Relaxed structures: NiIn6

In NiIn6, one In atom in 24 (site 3 of 3) was replaced by Al, Cd or Pb. All runs used one cell of 28 atoms, in which the atoms and the lattice relaxed.

NiIn6 (P4/mmm), relaxed in r2SCAN:
{"group": "P4/mmm", "cell": {"a": 4.446, "c": 8.268}, "sites": [["In", "1b", 0, 0, 0.5], ["In", "1d", 0.5, 0.5, 0.5], ["In", "4i", 0, 0.5, 0.1851], ["Ni", "1a", 0, 0, 0]]}

NiIn6 (P4/mmm), relaxed in PBEsol:
{"group": "P4/mmm", "cell": {"a": 4.421, "c": 8.17}, "sites": [["In", "1b", 0, 0, 0.5], ["In", "1d", 0.5, 0.5, 0.5], ["In", "4i", 0, 0.5, 0.1863], ["Ni", "1a", 0, 0, 0]]}

NiIn6 (P4/mmm), relaxed in HSE06:
{"group": "P4/mmm", "cell": {"a": 4.47, "c": 8.249}, "sites": [["In", "1b", 0, 0, 0.5], ["In", "1d", 0.5, 0.5, 0.5], ["In", "4i", 0, 0.5, 0.1851], ["Ni", "1a", 0, 0, 0]]}

NiIn6 (P4/mmm), relaxed in HISS:
{"group": "P4/mmm", "cell": {"a": 4.444, "c": 8.207}, "sites": [["In", "1b", 0, 0, 0.5], ["In", "1d", 0.5, 0.5, 0.5], ["In", "4i", 0, 0.5, 0.185], ["Ni", "1a", 0, 0, 0]]}

Al substituting for In (site 3 of 3) in NiIn6 (P4/mmm), 1 in 24, relaxed in r2SCAN (doubtful: the cells may differ in a second way, such as a distortion that only some of them made, so their differences needn't come from the stated change):
28
Lattice="0 8.7378 0 -8.9128 0 0 -4.4564 4.3689 8.3441" pbc="T T T"
Ni -4.456 4.393 0.011
Ni -4.456 8.714 0.011
Ni -8.913 0.087 0.074
Ni -8.913 4.282 0.074
Al -8.913 2.184 1.328
In -4.456 2.184 1.53
In -4.456 6.553 1.534
In -6.699 4.274 1.55
In -2.213 4.274 1.55
In -8.913 6.553 1.555
In -6.699 8.833 1.55
In -2.213 8.833 1.55
In -8.913 3.824 3.972
In -8.913 9.282 3.972
In -4.456 4.851 4.184
In -10.652 6.553 4.199
In -7.173 6.553 4.199
In -4.456 8.256 4.184
In -6.206 10.922 4.236
In -2.707 10.922 4.236
In -11.143 4.346 6.827
In -6.683 4.346 6.827
In -8.913 6.553 6.824
In -4.456 6.553 6.814
In -11.143 8.761 6.827
In -6.683 8.761 6.827
In -8.913 10.922 6.783
In -4.456 10.922 6.902

Al substituting for In (site 3 of 3) in NiIn6 (P4/mmm), 1 in 24, relaxed in PBEsol (doubtful: the cells may differ in a second way, such as a distortion that only some of them made, so their differences needn't come from the stated change):
28
Lattice="0 8.7221 0 -8.8368 0 0 -4.4184 4.361 8.225" pbc="T T T"
Ni -4.418 4.379 0.009
Ni -4.418 8.704 0.009
Ni -8.837 0.082 0.073
Ni -8.837 4.279 0.073
Al -8.837 2.181 1.341
In -4.418 2.181 1.515
In -6.639 4.276 1.543
In -2.198 4.276 1.543
In -8.837 6.542 1.539
In -4.418 6.542 1.52
In -6.639 8.807 1.543
In -2.198 8.807 1.543
In -8.837 3.878 3.96
In -8.837 9.205 3.96
In -4.418 4.782 4.115
In -10.62 6.542 4.133
In -7.054 6.542 4.133
In -4.418 8.301 4.115
In -6.207 10.903 4.163
In -2.63 10.903 4.163
In -11.049 4.346 6.706
In -6.625 4.346 6.706
In -8.837 6.542 6.709
In -4.418 6.542 6.707
In -11.049 8.737 6.706
In -6.625 8.737 6.706
In -8.837 10.903 6.689
In -4.418 10.903 6.784

Al substituting for In (site 3 of 3) in NiIn6 (P4/mmm), 1 in 24, relaxed in HSE06 (doubtful: the cells may differ in a second way, such as a distortion that only some of them made, so their differences needn't come from the stated change):
28
Lattice="0 8.7917 0 -8.9511 0 0 -4.4756 4.3959 8.3168" pbc="T T T"
Ni -4.476 4.418 0.009
Ni -4.476 8.769 0.009
Ni -8.951 0.095 0.081
Ni -8.951 4.301 0.081
Al -8.951 2.198 1.325
In -4.476 2.198 1.517
In -6.724 4.299 1.547
In -2.227 4.299 1.547
In -8.951 6.594 1.549
In -4.476 6.594 1.532
In -6.724 8.888 1.547
In -2.227 8.888 1.547
In -8.951 3.892 3.989
In -8.951 9.295 3.989
In -4.476 4.828 4.168
In -10.748 6.594 4.179
In -7.155 6.594 4.179
In -4.476 8.359 4.168
In -6.278 10.99 4.211
In -2.673 10.99 4.211
In -11.193 4.376 6.799
In -6.709 4.376 6.799
In -8.951 6.594 6.787
In -4.476 6.594 6.785
In -11.193 8.811 6.799
In -6.709 8.811 6.799
In -8.951 10.99 6.774
In -4.476 10.99 6.874

Al substituting for In (site 3 of 3) in NiIn6 (P4/mmm), 1 in 24, relaxed in HISS (doubtful: the cells may differ in a second way, such as a distortion that only some of them made, so their differences needn't come from the stated change):
28
Lattice="0 8.5463 0 -8.9738 0 0 -4.4869 4.2732 8.3861" pbc="T T T"
Ni -4.487 4.301 0.004
Ni -4.487 8.518 0.004
Ni -8.974 0.081 0.08
Ni -8.974 4.192 0.08
Al -8.974 2.137 1.341
In -4.487 2.137 1.532
In -6.743 4.182 1.538
In -2.231 4.182 1.538
In -6.743 8.638 1.538
In -2.231 8.638 1.538
In -8.974 6.41 1.568
In -4.487 6.41 1.556
In -8.974 3.772 3.993
In -8.974 9.048 3.993
In -4.487 4.714 4.209
In -10.754 6.41 4.227
In -7.194 6.41 4.227
In -4.487 8.106 4.209
In -6.278 10.683 4.252
In -2.696 10.683 4.252
In -8.974 6.41 6.836
In -4.487 6.41 6.838
In -8.974 10.683 6.795
In -11.221 4.257 6.889
In -6.727 4.257 6.889
In -11.221 8.562 6.889
In -6.727 8.562 6.889
In -4.487 10.683 6.929

Cd substituting for In (site 3 of 3) in NiIn6 (P4/mmm), 1 in 24, relaxed in r2SCAN (doubtful: the cells may differ in a second way, such as a distortion that only some of them made, so their differences needn't come from the stated change):
28
Lattice="0 8.8998 0 -8.8736 0 0 -4.4368 4.4499 8.2832" pbc="T T T"
Ni -4.437 4.465 0.026
Ni -4.437 8.885 0.026
Cd -8.874 2.225 1.534
In -4.437 2.225 1.522
In -6.681 4.431 1.52
In -2.193 4.431 1.52
In -8.874 6.675 1.5
In -4.437 6.675 1.53
In -6.681 8.919 1.52
In -2.193 8.919 1.52
In -6.214 2.225 4.132
In -2.66 2.225 4.132
In -8.874 3.999 4.099
In -10.642 6.675 4.144
In -7.105 6.675 4.144
In -8.874 9.35 4.099
In -4.437 4.921 4.18
In -4.437 8.428 4.18
In -11.077 4.45 6.731
In -6.67 4.45 6.731
In -11.077 8.9 6.731
In -6.67 8.9 6.731
In -8.874 6.675 6.792
In -8.874 11.125 6.787
In -4.437 11.125 6.766
In -4.437 6.675 6.857
Ni -4.437 4.439 8.256
Ni -4.437 8.911 8.256

Cd substituting for In (site 3 of 3) in NiIn6 (P4/mmm), 1 in 24, relaxed in PBEsol (doubtful: the cells may differ in a second way, such as a distortion that only some of them made, so their differences needn't come from the stated change):
28
Lattice="0 8.8592 0 -8.8101 0 0 -4.405 4.4296 8.1758" pbc="T T T"
Ni -4.405 4.44 0.025
Ni -4.405 8.849 0.025
Cd -8.81 2.215 1.522
In -4.405 2.215 1.512
In -6.633 4.402 1.521
In -2.177 4.402 1.521
In -8.81 6.644 1.49
In -4.405 6.644 1.515
In -6.633 8.887 1.521
In -2.177 8.887 1.521
In -8.81 4.05 4.046
In -8.81 9.238 4.046
In -6.236 2.215 4.087
In -2.574 2.215 4.087
In -4.405 4.823 4.117
In -10.633 6.644 4.086
In -6.987 6.644 4.086
In -4.405 8.465 4.117
In -10.999 4.429 6.637
In -6.621 4.429 6.637
In -10.999 8.86 6.637
In -6.621 8.86 6.637
In -8.81 6.644 6.68
In -4.405 6.644 6.747
In -8.81 11.074 6.68
In -4.405 11.074 6.662
Ni -4.405 4.418 8.152
Ni -4.405 8.871 8.152

Cd substituting for In (site 3 of 3) in NiIn6 (P4/mmm), 1 in 24, relaxed in HSE06 (doubtful: the cells may differ in a second way, such as a distortion that only some of them made, so their differences needn't come from the stated change):
28
Lattice="0 8.9544 0 -8.9368 0 0 -4.4684 4.4772 8.2336" pbc="T T T"
Ni -4.468 4.489 0.027
Ni -4.468 8.943 0.027
Cd -8.937 2.239 1.548
In -4.468 2.239 1.526
In -6.728 4.457 1.512
In -2.209 4.457 1.512
In -8.937 6.716 1.496
In -4.468 6.716 1.525
In -6.728 8.975 1.512
In -2.209 8.975 1.512
In -6.392 2.239 4.111
In -2.545 2.239 4.111
In -8.937 4.163 4.087
In -4.468 4.815 4.148
In -10.849 6.716 4.112
In -7.025 6.716 4.112
In -4.468 8.616 4.148
In -8.937 9.269 4.087
In -11.156 4.478 6.693
In -6.718 4.478 6.693
In -8.937 6.716 6.733
In -11.156 8.954 6.693
In -6.718 8.954 6.693
In -8.937 11.193 6.735
In -4.468 11.193 6.706
In -4.468 6.716 6.807
Ni -4.468 4.464 8.202
Ni -4.468 8.968 8.202

Cd substituting for In (site 3 of 3) in NiIn6 (P4/mmm), 1 in 24, relaxed in HISS (doubtful: the cells may differ in a second way, such as a distortion that only some of them made, so their differences needn't come from the stated change):
28
Lattice="0 8.9019 0 -8.8866 0 0 -4.4433 4.451 8.1917" pbc="T T T"
Ni -4.443 4.464 0.025
Ni -4.443 8.889 0.025
Cd -8.887 2.225 1.544
In -4.443 2.225 1.516
In -6.689 4.434 1.504
In -2.197 4.434 1.504
In -8.887 6.676 1.486
In -4.443 6.676 1.514
In -6.689 8.919 1.504
In -2.197 8.919 1.504
In -6.348 2.225 4.086
In -2.539 2.225 4.086
In -8.887 4.13 4.067
In -4.443 4.799 4.13
In -10.778 6.676 4.094
In -6.995 6.676 4.094
In -4.443 8.554 4.13
In -8.887 9.223 4.067
In -11.094 4.451 6.661
In -6.679 4.451 6.661
In -8.887 6.676 6.7
In -11.094 8.902 6.661
In -6.679 8.902 6.661
In -8.887 11.127 6.697
In -4.443 11.127 6.669
In -4.443 6.676 6.776
Ni -4.443 4.437 8.158
Ni -4.443 8.916 8.158

Pb substituting for In (site 3 of 3) in NiIn6 (P4/mmm), 1 in 24, relaxed in r2SCAN (doubtful: the cells may differ in a second way, such as a distortion that only some of them made, so their differences needn't come from the stated change):
28
Lattice="0 8.8679 0 -8.8979 0 0 -4.449 4.4339 8.4037" pbc="T T T"
In -4.449 2.217 1.517
In -6.651 4.491 1.536
In -2.247 4.491 1.536
In -8.898 6.651 1.498
In -4.449 6.651 1.512
In -6.651 8.81 1.536
In -2.247 8.81 1.536
Pb -8.898 2.217 1.603
In -4.449 3.996 4.155
In -8.898 4.877 4.199
In -6.244 6.651 4.194
In -2.654 6.651 4.194
In -8.898 8.424 4.199
In -4.449 9.306 4.155
In -10.731 11.085 4.327
In -7.065 11.085 4.327
In -4.449 11.085 6.842
In -11.123 4.451 6.863
In -6.673 4.451 6.863
In -8.898 6.651 6.871
In -4.449 6.651 6.857
In -11.123 8.851 6.863
In -6.673 8.851 6.863
In -8.898 11.085 6.901
Ni -8.898 4.454 8.388
Ni -8.898 8.848 8.388
Ni -4.449 8.896 8.368
Ni -4.449 13.274 8.368

Pb substituting for In (site 3 of 3) in NiIn6 (P4/mmm), 1 in 24, relaxed in PBEsol (doubtful: the cells may differ in a second way, such as a distortion that only some of them made, so their differences needn't come from the stated change):
28
Lattice="0 8.8479 0 -8.83 0 0 -4.415 4.4239 8.2662" pbc="T T T"
In -4.415 2.212 1.513
In -6.601 4.478 1.529
In -2.229 4.478 1.529
In -8.83 6.636 1.499
In -4.415 6.636 1.505
In -6.601 8.794 1.529
In -2.229 8.794 1.529
Pb -8.83 2.212 1.583
In -4.415 4.089 4.105
In -8.83 4.769 4.141
In -6.285 6.636 4.138
In -2.545 6.636 4.138
In -8.83 8.502 4.141
In -4.415 9.183 4.105
In -10.74 11.06 4.216
In -6.92 11.06 4.216
In -11.037 4.437 6.729
In -6.623 4.437 6.729
In -8.83 6.636 6.748
In -4.415 6.636 6.727
In -11.037 8.835 6.729
In -6.623 8.835 6.729
In -4.415 11.06 6.724
In -8.83 11.06 6.757
Ni -4.415 8.873 8.234
Ni -4.415 13.247 8.234
Ni -8.83 4.436 8.252
Ni -8.83 8.836 8.252

Pb substituting for In (site 3 of 3) in NiIn6 (P4/mmm), 1 in 24, relaxed in HSE06 (doubtful: the cells may differ in a second way, such as a distortion that only some of them made, so their differences needn't come from the stated change):
28
Lattice="0 8.9165 0 -8.9308 0 0 -4.4654 4.4583 8.3716" pbc="T T T"
In -4.465 2.229 1.524
In -6.678 4.514 1.537
In -2.253 4.514 1.537
In -8.931 6.687 1.502
In -4.465 6.687 1.515
In -6.678 8.861 1.537
In -2.253 8.861 1.537
Pb -8.931 2.229 1.581
In -4.465 4.099 4.157
In -8.931 4.824 4.195
In -6.341 6.687 4.192
In -2.59 6.687 4.192
In -8.931 8.551 4.195
In -4.465 9.275 4.157
In -10.839 11.146 4.261
In -7.022 11.146 4.261
In -11.162 4.472 6.835
In -6.699 4.472 6.835
In -8.931 6.687 6.849
In -4.465 6.687 6.825
In -11.162 8.903 6.835
In -6.699 8.903 6.835
In -4.465 11.146 6.816
In -8.931 11.146 6.854
Ni -4.465 8.946 8.335
Ni -4.465 13.345 8.335
Ni -8.931 4.473 8.358
Ni -8.931 8.902 8.358

Pb substituting for In (site 3 of 3) in NiIn6 (P4/mmm), 1 in 24, relaxed in HISS (doubtful: the cells may differ in a second way, such as a distortion that only some of them made, so their differences needn't come from the stated change):
28
Lattice="0 8.8599 0 -8.8773 0 0 -4.4386 4.4299 8.3348" pbc="T T T"
In -4.439 2.215 1.515
In -6.637 4.487 1.529
In -2.24 4.487 1.529
In -8.877 6.645 1.497
In -4.439 6.645 1.502
In -6.637 8.803 1.529
In -2.24 8.803 1.529
Pb -8.877 2.215 1.574
In -4.439 4.082 4.136
In -4.439 9.207 4.136
In -8.877 4.785 4.177
In -6.311 6.645 4.173
In -2.566 6.645 4.173
In -8.877 8.505 4.177
In -10.783 11.075 4.245
In -6.971 11.075 4.245
In -11.097 4.443 6.808
In -6.658 4.443 6.808
In -8.877 6.645 6.819
In -4.439 6.645 6.794
In -11.097 8.847 6.808
In -6.658 8.847 6.808
In -8.877 11.075 6.821
In -4.439 11.075 6.788
Ni -8.877 4.445 8.318
Ni -8.877 8.845 8.318
Ni -4.439 8.89 8.301
Ni -4.439 13.26 8.301
